Relaxed structures: BiSbSeTe2

In BiSbSeTe2, one Se atom in 6 was replaced by P or Cl. All runs used one cell of 30 atoms, in which the atoms and the lattice relaxed.

BiSbSeTe2 (P-1), relaxed in PBE:
{"group": "P-1", "cell": {"a": 4.316, "b": 7.472, "c": 10.99, "alpha": 77.17, "beta": 89.82, "gamma": 89.93}, "sites": [["Bi", "2i", 0.2503, 0.6348, 0.8171], ["Sb", "2i", 0.2488, 0.8366, 0.205], ["Se", "2i", 0.2476, 0.4836, 0.3314], ["Te", "2i", 0.2505, 0.2444, 0.001], ["Te", "2i", 0.2531, 0.045, 0.6431]]}

P substituting for Se in BiSbSeTe2 (P-1), 1 in 6, relaxed in PBE:
30
Lattice="-1.7883 7.2492 -4.2696 -8.8809 -7.4077 -0.0104 -1.7984 7.2794 8.5939" pbc="T T T"
Se -4.524 3.463 -3.216
Sb -3.644 6.019 -3.226
Te -3.851 -0.401 -1.091
Bi -2.676 2.65 -1.06
Te -1.4 5.472 -1.069
Te -5.646 6.882 -1.085
Sb -8.644 1.21 -1.029
P -7.927 3.678 -1.047
Bi -9.673 4.422 0.952
Te -6.802 0.258 1.127
Te -0.462 1.782 1.089
Se -4.547 3.46 1.075
Sb -3.767 6.036 1.051
Te -2.262 9.027 1.103
Bi -7.877 -2.816 1.205
Te -10.234 -1.915 3.198
Sb -8.724 1.079 3.244
Bi -2.687 2.63 3.221
Se -7.965 3.653 3.239
Te -5.667 6.876 3.206
Bi -4.488 9.903 3.241
Te -3.189 12.74 3.241
Te -6.831 0.239 5.379
Se -4.547 3.463 5.36
Bi -9.848 4.494 5.39
Sb -3.8 6.046 5.374
Te -8.622 7.515 5.413
Te -2.261 9.041 5.391
Sb -8.727 1.078 7.537
Se -7.961 3.644 7.516

Cl substituting for Se in BiSbSeTe2 (P-1), 1 in 6, relaxed in PBE:
30
Lattice="-1.8556 7.3695 -4.4025 -8.9878 -7.4057 0.1081 -1.9074 7.2431 8.6137" pbc="T T T"
Se -4.519 3.5 -3.276
Sb -3.889 6.112 -3.286
Te -3.813 -0.371 -1.092
Sb -9.02 0.962 -1.07
Bi -2.743 2.55 -1.13
Cl -8.335 3.797 -1.091
Te -5.683 6.945 -1.14
Te -10.267 -1.806 -1.034
Sb -3.789 6.091 1.048
Te -2.352 9.132 1.005
Bi -8.223 -2.705 1.069
Te -7.1 0.286 1.109
Te -0.48 1.781 1.055
Se -4.514 3.489 1.052
Bi -10.137 4.675 1.204
Bi -2.7 2.604 3.217
Se -8.191 3.735 3.244
Te -5.655 6.927 3.185
Bi -4.555 9.907 3.164
Te -10.404 -1.897 3.324
Sb -8.951 1.128 3.278
Te -12.206 5.454 3.272
Sb -3.758 6.037 5.347
Se -4.505 3.446 5.398
Bi -9.94 4.552 5.407
Te -8.946 7.567 5.431
Te -7.085 0.284 5.479
Te -11.343 1.681 5.472
Sb -8.94 1.111 7.629
Se -8.209 3.726 7.628
